HfTi4Mn (C2/m)

This crystal was built from ZrTi4Mn (C2/m) by replacing Zr by Hf.

The geometry is from r2SCAN (500 eV cutoff) under symmetry constraints. Values from the hybrid HSE06, PBEsol and the machine-learned potential MACE-MPA-0 follow a separate relaxation.

Computing times, on virtual CPUs of a shared AMD EPYC server
Method | k-points | One run
r2SCAN | 10×10×8 | 2.3 min on 1 CPU
PBEsol | 10×10×8 | 88 s on 1 CPU
r2SCAN (second run) | 10×10×8 | 1.8 min on 1 CPU
HSE06 | 8×8×7 | 60 s on 6 CPUs
MACE-MPA-0 | n/a | under 1 s on 1 CPU
One run is the wall time to compute the 6-atom cell from scratch, at fixed geometry with those k-points, plus any analysis of its bands, orbitals and charges, which differs between methods.

The properties listed below are for a state with no moment on Mn. The formation energy's elemental references include antiferromagnetic fcc Mn. HSE06 tends to make a metal's bands too wide and its moments too large, so a GGA is often nearer to measurement. The density of states is a broadened average over interpolated bands, and can be 20% or more from the value at the Fermi level itself.

Property | r2SCAN | HSE06 | PBEsol | MACE-MPA-0
Formation energy (eV/atom) | −0.029 | 0.162 | −0.094 | −0.101
Volume per atom (Å³) | 16.62 | 16.64 | 16.10 | 16.58
Bulk modulus (GPa) | n/a | 135 | 133 | 140
Density of states at E_F (states/eV per atom) | 0.74 | 0.45 | 0.85 | n/a
Shear modulus (GPa) | n/a | 82 | 62 | 56
Debye temperature from elasticity (K) | n/a | 440 | 383 | 369
Highest phonon at Γ (cm⁻¹) | 299 | 322 | 285 | 221

It has no band gap in r2SCAN, and the states at the Fermi level are mainly Ti d. It has none in HSE06 either.

At 0 K, r2SCAN finds no imaginary vibration at the zone centre.

The crystal is monoclinic (C2/m). Its primitive cell in fractional coordinates:
a, b, c = 5.292, 5.292, 5.515 Å; α, β, γ = 119.25°, 119.25°, 50.03°
Ti 0.2844 0.2844 0.6385
Ti 0.7156 0.7156 0.3615
Ti 0.3578 0.3578 0.2036
Ti 0.6422 0.6422 0.7964
Mn 0 0 0.5
Hf 0 0 0